Orthorhombic Zr4TiC4N from first principles

This crystal was modelled from Ti5C4N (Immm) by replacing 80% of the Ti by Zr in an ordered pattern.

How was it computed?
VASP relaxed the cell in r2SCAN, with PBE PAW potentials (C, N, Ti_sv, Zr_sv), a 520 eV cutoff, Gaussian smearing of 0.1 eV. A copy was also relaxed with PBEsol (GPAW) and the machine-learned potential PET-OMat-S.

Computing times, on virtual CPUs of a shared AMD EPYC server
Method | k-points | One run
r2SCAN (VASP) | 10×10×10 | not given
PBEsol (GPAW) | 10×10×10 | 15 min on 8 CPUs
SCAN+rVV10 (VASP) | 10×10×10 | not given
PET-OMat-S | n/a | under 1 s on 1 CPU
One run is the wall time to compute the 10-atom cell from scratch, at fixed geometry with those k-points, plus any analysis of its bands, orbitals and charges, which differs between methods.

The formation energy's elemental references include diamond-cubic C. The density of states is a broadened average over interpolated bands, and can be 20% or more from the value at the Fermi level itself.

Where are the atoms?
The crystal is orthorhombic (Imm2). Its primitive cell in extended XYZ format, in Å:
10
Lattice="0 -3.2734 0 0 0 4.6216 -8.169 1.6367 -2.3108" pbc="T T T"
C -6.555 0 2.311
C -1.699 -1.637 0
C -3.243 0 2.311
C -4.847 -1.637 0
N -0.003 0 2.311
Zr -0.03 0 0
Zr -4.868 -1.637 2.311
Zr -1.683 -1.637 2.311
Zr -6.484 0 0
Ti -3.265 0 0

What is known of its stability?
At 0 K, PET-OMat-S finds no imaginary vibration in a supercell of 80 atoms. Its r2SCAN energy of mixing from Ti5C4N and Zr5C4N in the Immm structure is +39 meV/atom.

What does the calculation predict?
Method | Formation energy (eV/atom) | Volume per atom (Å³) | Bulk modulus (GPa) | Density of states within 0.4 eV of E_F (states/eV per atom)
r2SCAN | −1.253 | 12.36 | n/a | 0.17
PBEsol | −1.138 | 12.00 | n/a | 0.19
PET-OMat-S | −1.089 | 12.36 | 223 | n/a

It has no band gap in r2SCAN, and the states at the Fermi level are mainly Zr d, C p and Ti d.